Relaxed structures: Ga5AlP6

The amount of Si in Ga5AlP6 was varied, by putting it in place of one Ga atom (site 3 of 3) in cells of 36 and 12 atoms. In each cell the atoms and the lattice relaxed.

Si substituting for Ga (site 3 of 3) in Ga5AlP6 (Cm), 6.67% Si, relaxed in PBEsol (VASP):
36
Lattice="-1.1113 -5.7804 -6.2496 -1.1113 5.7804 -6.2496 8.8536 0 -6.2431" pbc="T T T"
P 4.416 0 -16.407
Al 6.634 0 -15.613
P 6.632 -3.854 -13.272
P 6.635 0 -13.253
P 6.632 3.854 -13.272
P 3.284 -1.876 -13.244
P 0.05 0 -13.242
P 3.284 1.876 -13.244
Ga 5.538 -1.923 -12.469
Si 2.212 0 -12.51
Ga 5.538 1.923 -12.469
P 2.207 -3.852 -10.154
P -1.12 -1.932 -10.16
P 2.202 0 -10.233
P -1.12 1.932 -10.16
P 2.207 3.852 -10.154
P 5.526 -1.946 -10.121
P 5.526 1.946 -10.121
Ga 4.415 -3.877 -9.372
Ga 1.093 -1.936 -9.406
Ga 7.749 -1.927 -9.366
Al 4.432 0 -9.394
Ga 1.093 1.936 -9.406
Ga 7.749 1.927 -9.366
Ga 4.415 3.877 -9.372
P 1.106 -1.909 -7.053
P 1.106 1.909 -7.053
P 4.412 0 -7.04
Ga 0.007 -3.828 -6.255
Ga 6.634 0 -6.26
Ga 0.007 3.828 -6.255
Ga 3.307 -1.924 -6.247
Ga 0.003 0 -6.234
Ga 3.307 1.924 -6.247
P 0.001 0 -3.882
Al 2.228 0 -3.121

Si substituting for Ga (site 3 of 3) in Ga5AlP6 (Cm), 20% Si, relaxed in PBEsol (VASP):
12
Lattice="6.6534 0 0.0411 -2.179 0 6.2019 3.3267 -5.7499 0.0205" pbc="T T T"
Ga 4.432 -3.825 0.045
Ga 7.759 -1.924 0.065
P 4.472 0 2.292
P 4.446 -3.817 2.381
P 1.119 -1.933 2.361
Ga 6.655 -3.856 3.129
Ga 3.328 -1.894 3.108
Al 0.031 0 3.101
P 6.67 -3.904 5.491
P 3.343 -1.846 5.471
P 0.092 0 5.466
Si 2.251 0 6.211
